Crystal record: Ca3Ni4Bi8 (Pbam)

The starting structure is that of Ca3Pd4Bi8 (Pbam), with Pd replaced by Ni.

VASP relaxed the atoms and the lattice in PBE, with PBE PAW potentials (Ca_pv, Ni_pv, Bi), a 520 eV cutoff, Gaussian smearing of 0.1 eV and 3×2×7 k-points along the computed cell's own vectors. The spins are collinear and spin–orbit coupling is left out, so no moment has an orbital part. An atom's moment is the part within a sphere round it, so the atoms' moments needn't add up to the cell's.

Computing times, on virtual CPUs of a shared Intel Xeon server
Method | k-points | Work | Runs | Total CPU time
PBE (VASP) | 3×2×7 | 1 cell of 30 atoms, relaxed | 5 | 12 h
A total includes any relaxation, mostly from another method's geometry, and further runs for band edges, spin states, other properties or references, whose cells and meshes can differ.

The PBE formation energy is against the pure elements, each relaxed by the same method, and has no fitted corrections. In a test on known compounds, such values lay typically 0.05 eV per atom from measured enthalpies, and over 0.18 in one case of ten. It doesn't show whether the crystal is stable against other compounds.

The crystal is orthorhombic (Pbam). Its 30-atom cell in JSON:
{"lattice_angstrom": [[10.8169, 0.0, 0.0], [0.0, 17.0192, 0.0], [0.0, 0.0, 4.0467]], "species": ["Ca", "Ca", "Ca", "Ca", "Ca", "Ca", "Ni", "Ni", "Ni", "Ni", "Ni", "Ni", "Ni", "Ni", "Bi", "Bi", "Bi", "Bi", "Bi", "Bi", "Bi", "Bi", "Bi", "Bi", "Bi", "Bi", "Bi", "Bi", "Bi", "Bi"], "fractional": [[0.0, 0.0, 0.0], [0.5, 0.5, 0.0], [0.8651, 0.6987, 0.0], [0.1349, 0.3013, 0.0], [0.3651, 0.8013, 0.0], [0.6349, 0.1987, 0.0], [0.9583, 0.5717, 0.5], [0.0417, 0.4283, 0.5], [0.4583, 0.9283, 0.5], [0.5417, 0.0717, 0.5], [0.5776, 0.6748, 0.0], [0.4224, 0.3252, 0.0], [0.0776, 0.8252, 0.0], [0.9224, 0.1748, 0.0], [0.1127, 0.7151, 0.5], [0.8873, 0.2849, 0.5], [0.6127, 0.7849, 0.5], [0.3873, 0.2151, 0.5], [0.403, 0.6443, 0.5], [0.597, 0.3557, 0.5], [0.903, 0.8557, 0.5], [0.097, 0.1443, 0.5], [0.1277, 0.5402, 0.0], [0.8723, 0.4598, 0.0], [0.6277, 0.9598, 0.0], [0.3723, 0.0402, 0.0], [0.7038, 0.5881, 0.5], [0.2962, 0.4119, 0.5], [0.2038, 0.9119, 0.5], [0.7962, 0.0881, 0.5]]}

Spin moments in μB, in the same order of atoms:
PBE: 0.00 0.00 0.00 0.00 0.00 0.00 0.00 0.00 0.00 0.00 0.00 0.00 0.00 0.00 0.00 0.00 0.00 0.00 0.00 0.00 0.00 0.00 0.00 0.00 0.00 0.00 0.00 0.00 0.00 0.00

Net spin moment of the 30-atom cell: PBE gives 0.00 μB
Formation energy: PBE gives −0.304 eV/atom
Volume: PBE gives 24.83 Å³ per atom

In PBE the state given has no atom with a moment of 0.1 μB or more, and no gap or one of under 0.1 eV. Its spins started with sizes of 1.5 μB on Ni. The crystal was first relaxed from a start with parallel spins, and two other patterns of signs were then tried at that geometry. Both ended with much the same moments as the first. An order that wasn't tried may lie lower. The relaxation kept the symmetry of the atoms and their starting spins. Any distortions of under 0.02 Å were then averaged out.